Crystal record: Ti7MnB8 (Cm)

Ti7MnB8 was built from MnB (Pnma) by replacing 87.5% of the Mn by Fe in an ordered pattern, then replacing Fe by Ti.

Structure relaxed by PBEsol in the program VASP. Also run on that structure: SCAN+rVV10 (VASP). Relaxed separately: the machine-learned potential PET-OMat-S.

Computing times, on virtual CPUs of a shared Intel Xeon server
Method | k-points | One run
PBEsol (VASP) | 7×7×6 | not given
SCAN+rVV10 (VASP) | 7×7×6 | not given
r2SCAN (Quantum ESPRESSO) | 7×7×6 | 10 min on 16 CPUs
PET-OMat-S | n/a | under 1 s on 1 CPU
One run is the wall time to compute the 16-atom cell from scratch, at fixed geometry with those k-points, plus any analysis of its bands, orbitals and charges, which differs between methods.

The properties listed below are for a state with no moment on Mn. The formation energy's elemental references include antiferromagnetic fcc Mn. SCAN+rVV10 is the meta-GGA SCAN with nonlocal correlation for dispersion forces. The density of states is a broadened average over interpolated bands, and can be 20% or more from the value at the Fermi level itself.

The crystal is monoclinic (Cm). Its primitive cell in fractional coordinates:
a, b, c = 5.388, 5.388, 5.949 Å; α, β, γ = 89.41°, 89.41°, 67.8°
B 0.4207 0.1707 0.0304
B 0.9242 0.6742 0.0327
B 0.5689 0.8253 0.9732
B 0.0753 0.3189 0.9732
B 0.424 0.6804 0.4649
B 0.9304 0.174 0.4649
B 0.5744 0.3244 0.5276
B 0.0774 0.8274 0.5238
Mn 0.1903 0.9403 0.1832
Ti 0.685 0.435 0.1773
Ti 0.8172 0.0623 0.8271
Ti 0.3123 0.5672 0.8271
Ti 0.6858 0.9364 0.3223
Ti 0.1864 0.4358 0.3223
Ti 0.3135 0.0635 0.6762
Ti 0.8143 0.5643 0.6738

Property | PBEsol | PET-OMat-S | SCAN+rVV10
Formation energy (eV/atom) | −0.860 | −0.804 | n/a
Volume per atom (Å³) | 9.99 | 10.30 | n/a
Bulk modulus (GPa) | n/a | 183 | n/a
Density of states within 0.4 eV of E_F (states/eV per atom) | 0.45 | n/a | 0.41

It has no band gap in PBEsol, and the states at the Fermi level are mainly Ti d.

At 0 K, PET-OMat-S finds no imaginary vibration in a supercell of 64 atoms.